Relaxed structures: BaSi4O9

In BaSi4O9, one Si atom in 8 (6-fold site) was replaced by Li, Co or Pt. All runs used one cell of 28 atoms, in which the atoms and the lattice relaxed.

BaSi4O9 (P-6c2), relaxed in HSE12s:
{"group": "P-6c2", "cell": {"a": 6.479, "c": 9.329}, "sites": [["Ba", "2a", 0, 0, 0], ["O", "6k", 0.4036, 0.1467, 0.75], ["O", "12l", 0.1106, 0.4402, 0.1072], ["Si", "2c", "1/3", "2/3", 0], ["Si", "6k", 0.4546, 0.0328, 0.25]]}

Li substituting for Si (6-fold site) in BaSi4O9 (P-6c2), 1 in 8, spin-polarized, relaxed in r2SCAN:
{"group": "P312", "cell": {"a": 6.547, "c": 9.93}, "sites": [["Ba", "1a", 0, 0, 0], ["Ba", "1b", 0, 0, 0.5], ["Li", "1c", "1/3", "2/3", 0], ["O", "6l", 0.0938, 0.4194, 0.1282], ["O", "6l", 0.1142, 0.4404, 0.399], ["O", "6l", 0.4063, 0.1431, 0.727], ["Si", "1d", "1/3", "2/3", 0.5], ["Si", "6l", 0.4506, 0.0366, 0.266]]}

Li substituting for Si (6-fold site) in BaSi4O9 (P-6c2), 1 in 8, spin-polarized, relaxed in PBEsol:
{"group": "P312", "cell": {"a": 6.533, "c": 9.933}, "sites": [["Ba", "1a", 0, 0, 0], ["Ba", "1b", 0, 0, 0.5], ["Li", "1c", "1/3", "2/3", 0], ["O", "6l", 0.0943, 0.415, 0.1267], ["O", "6l", 0.1141, 0.4381, 0.3993], ["O", "6l", 0.4043, 0.1403, 0.7268], ["Si", "1d", "1/3", "2/3", 0.5], ["Si", "6l", 0.4487, 0.0357, 0.2643]]}

Li substituting for Si (6-fold site) in BaSi4O9 (P-6c2), 1 in 8, spin-polarized, relaxed in r2SCAN+rVV10:
{"group": "P312", "cell": {"a": 6.516, "c": 9.899}, "sites": [["Ba", "1a", 0, 0, 0], ["Ba", "1b", 0, 0, 0.5], ["Li", "1c", "1/3", "2/3", 0], ["O", "6l", 0.0963, 0.4199, 0.1271], ["O", "6l", 0.1138, 0.4395, 0.3989], ["O", "6l", 0.4047, 0.1419, 0.7286], ["Si", "1d", "1/3", "2/3", 0.5], ["Si", "6l", 0.45, 0.0356, 0.2649]]}

Li substituting for Si (6-fold site) in BaSi4O9 (P-6c2), 1 in 8, spin-polarized, relaxed in HSE12s:
{"group": "P312", "cell": {"a": 6.492, "c": 9.963}, "sites": [["Ba", "1a", 0, 0, 0], ["Ba", "1b", 0, 0, 0.5], ["Li", "1c", "1/3", "2/3", 0], ["O", "6l", 0.0985, 0.4237, 0.1302], ["O", "6l", 0.1133, 0.44, 0.3995], ["O", "6l", 0.406, 0.1444, 0.7297], ["Si", "1d", "1/3", "2/3", 0.5], ["Si", "6l", 0.4516, 0.0354, 0.2677]]}

Co substituting for Si (6-fold site) in BaSi4O9 (P-6c2), 1 in 8, spin-polarized, relaxed in r2SCAN:
{"group": "P312", "cell": {"a": 6.57, "c": 9.564}, "sites": [["Ba", "1a", 0, 0, 0], ["Ba", "1b", 0, 0, 0.5], ["Co", "1c", "1/3", "2/3", 0], ["O", "6l", 0.0948, 0.4228, 0.115], ["O", "6l", 0.1134, 0.4392, 0.3954], ["O", "6l", 0.4064, 0.1436, 0.7373], ["Si", "1d", "1/3", "2/3", 0.5], ["Si", "6l", 0.4522, 0.0373, 0.2583]]}

Co substituting for Si (6-fold site) in BaSi4O9 (P-6c2), 1 in 8, spin-polarized, relaxed in PBEsol (doubtful):
{"group": "P312", "cell": {"a": 6.511, "c": 9.507}, "sites": [["Ba", "1a", 0, 0, 0], ["Ba", "1b", 0, 0, 0.5], ["Co", "1c", "1/3", "2/3", 0], ["O", "6l", 0.1026, 0.4267, 0.1094], ["O", "6l", 0.1114, 0.4375, 0.3947], ["O", "6l", 0.4005, 0.1436, 0.7446], ["Si", "1d", "1/3", "2/3", 0.5], ["Si", "6l", 0.4539, 0.0327, 0.2533]]}

Co substituting for Si (6-fold site) in BaSi4O9 (P-6c2), 1 in 8, spin-polarized, relaxed in r2SCAN+rVV10:
{"group": "P312", "cell": {"a": 6.55, "c": 9.545}, "sites": [["Ba", "1a", 0, 0, 0], ["Ba", "1b", 0, 0, 0.5], ["Co", "1c", "1/3", "2/3", 0], ["O", "6l", 0.095, 0.4221, 0.1147], ["O", "6l", 0.1135, 0.4385, 0.3955], ["O", "6l", 0.4053, 0.1425, 0.7375], ["Si", "1d", "1/3", "2/3", 0.5], ["Si", "6l", 0.4517, 0.0371, 0.2582]]}

Co substituting for Si (6-fold site) in BaSi4O9 (P-6c2), 1 in 8, spin-polarized, relaxed in HSE06:
{"group": "P312", "cell": {"a": 6.565, "c": 9.553}, "sites": [["Ba", "1a", 0, 0, 0], ["Ba", "1b", 0, 0, 0.5], ["Co", "1c", "1/3", "2/3", 0], ["O", "6l", 0.0953, 0.4245, 0.1143], ["O", "6l", 0.1132, 0.4394, 0.3951], ["O", "6l", 0.4066, 0.1445, 0.7384], ["Si", "1d", "1/3", "2/3", 0.5], ["Si", "6l", 0.4529, 0.0371, 0.258]]}

Pt substituting for Si (6-fold site) in BaSi4O9 (P-6c2), 1 in 8, relaxed in r2SCAN:
{"group": "P312", "cell": {"a": 6.595, "c": 9.594}, "sites": [["Ba", "1a", 0, 0, 0], ["Ba", "1b", 0, 0, 0.5], ["O", "6l", 0.084, 0.4141, 0.1153], ["O", "6l", 0.1147, 0.4403, 0.3955], ["O", "6l", 0.4067, 0.1448, 0.7339], ["Pt", "1c", "1/3", "2/3", 0], ["Si", "1d", "1/3", "2/3", 0.5], ["Si", "6l", 0.4542, 0.0387, 0.2607]]}

Pt substituting for Si (6-fold site) in BaSi4O9 (P-6c2), 1 in 8, relaxed in PBEsol:
{"group": "P312", "cell": {"a": 6.578, "c": 9.621}, "sites": [["Ba", "1a", 0, 0, 0], ["Ba", "1b", 0, 0, 0.5], ["O", "6l", 0.0847, 0.4125, 0.1141], ["O", "6l", 0.1147, 0.4378, 0.3959], ["O", "6l", 0.404, 0.1428, 0.7345], ["Pt", "1c", "1/3", "2/3", 0], ["Si", "1d", "1/3", "2/3", 0.5], ["Si", "6l", 0.4534, 0.0375, 0.2601]]}

Pt substituting for Si (6-fold site) in BaSi4O9 (P-6c2), 1 in 8, relaxed in r2SCAN+rVV10:
{"group": "P312", "cell": {"a": 6.577, "c": 9.569}, "sites": [["Ba", "1a", 0, 0, 0], ["Ba", "1b", 0, 0, 0.5], ["O", "6l", 0.0836, 0.4132, 0.1147], ["O", "6l", 0.115, 0.4396, 0.3956], ["O", "6l", 0.4057, 0.1437, 0.7338], ["Pt", "1c", "1/3", "2/3", 0], ["Si", "1d", "1/3", "2/3", 0.5], ["Si", "6l", 0.4538, 0.0385, 0.2606]]}

Pt substituting for Si (6-fold site) in BaSi4O9 (P-6c2), 1 in 8, relaxed in HSE06:
{"group": "P312", "cell": {"a": 6.59, "c": 9.589}, "sites": [["Ba", "1a", 0, 0, 0], ["Ba", "1b", 0, 0, 0.5], ["O", "6l", 0.0859, 0.4159, 0.1153], ["O", "6l", 0.1144, 0.4404, 0.3954], ["O", "6l", 0.4072, 0.1454, 0.7348], ["Pt", "1c", "1/3", "2/3", 0], ["Si", "1d", "1/3", "2/3", 0.5], ["Si", "6l", 0.4544, 0.0385, 0.2603]]}

Pt substituting for Si (6-fold site) in BaSi4O9 (P-6c2), 1 in 8, relaxed in HSE12s:
{"group": "P312", "cell": {"a": 6.56, "c": 9.544}, "sites": [["Ba", "1a", 0, 0, 0], ["Ba", "1b", 0, 0, 0.5], ["O", "6l", 0.0865, 0.4168, 0.1157], ["O", "6l", 0.1146, 0.4409, 0.3953], ["O", "6l", 0.4079, 0.1458, 0.7348], ["Pt", "1c", "1/3", "2/3", 0], ["Si", "1d", "1/3", "2/3", 0.5], ["Si", "6l", 0.4542, 0.0385, 0.2604]]}
